Relaxed structures: VMnGaC

In VMnGaC, every V atom was replaced by Zr, Nb, Ta or W. Each began in the structure of VMnGaC, and the atoms and the lattice relaxed within its symmetry.

VMnGaC (P-6m2), spin-polarized, relaxed in r2SCAN (VASP) (doubtful):
{"group": "P-6m2", "cell": {"a": 2.931, "c": 12.629}, "sites": [["C", "2i", "2/3", "1/3", 0.2481], ["Ga", "1a", 0, 0, 0], ["Ga", "1d", "1/3", "2/3", 0.5], ["Mn", "2h", "1/3", "2/3", 0.1615], ["V", "2g", 0, 0, 0.3336]]}

ZrMnGaC (P-6m2), spin-polarized, relaxed in r2SCAN (VASP) (doubtful):
{"group": "P-6m2", "cell": {"a": 3.181, "c": 13.019}, "sites": [["C", "2i", "2/3", "1/3", 0.2198], ["Ga", "1a", 0, 0, 0], ["Ga", "1d", "1/3", "2/3", 0.5], ["Mn", "2h", "1/3", "2/3", 0.1487], ["Zr", "2g", 0, 0, 0.3237]]}

TaMnGaC (P-6m2), spin-polarized, relaxed in r2SCAN (VASP) (doubtful):
{"group": "P-6m2", "cell": {"a": 3.078, "c": 12.907}, "sites": [["C", "2i", "2/3", "1/3", 0.2376], ["Ga", "1a", 0, 0, 0], ["Ga", "1d", "1/3", "2/3", 0.5], ["Mn", "2h", "1/3", "2/3", 0.1528], ["Ta", "2g", 0, 0, 0.33]]}

WMnGaC (P-6m2), spin-polarized, relaxed in r2SCAN (VASP) (doubtful):
{"group": "P-6m2", "cell": {"a": 2.993, "c": 12.797}, "sites": [["C", "2i", "2/3", "1/3", 0.2373], ["Ga", "1a", 0, 0, 0], ["Ga", "1d", "1/3", "2/3", 0.5], ["Mn", "2h", "1/3", "2/3", 0.1559], ["W", "2g", 0, 0, 0.3323]]}

NbMnGaC (P-6m2), held on the lattice of VMnGaC, spin-polarized, relaxed in PBEsol (GPAW):
{"group": "P-6m2", "cell": {"a": 2.891, "c": 12.348}, "sites": [["C", "2i", "2/3", "1/3", 0.2198], ["Ga", "1a", 0, 0, 0], ["Ga", "1d", "1/3", "2/3", 0.5], ["Mn", "2h", "1/3", "2/3", 0.1512], ["Nb", "2g", 0, 0, 0.3279]]}

NbMnGaC (P-6m2), held on the lattice of VMnGaC, spin-polarized, relaxed in r2SCAN (VASP) (doubtful):
{"group": "P-6m2", "cell": {"a": 2.931, "c": 12.628}, "sites": [["C", "2i", "2/3", "1/3", 0.2281], ["Ga", "1a", 0, 0, 0], ["Ga", "1d", "1/3", "2/3", 0.5], ["Mn", "2h", "1/3", "2/3", 0.1495], ["Nb", "2g", 0, 0, 0.3305]]}
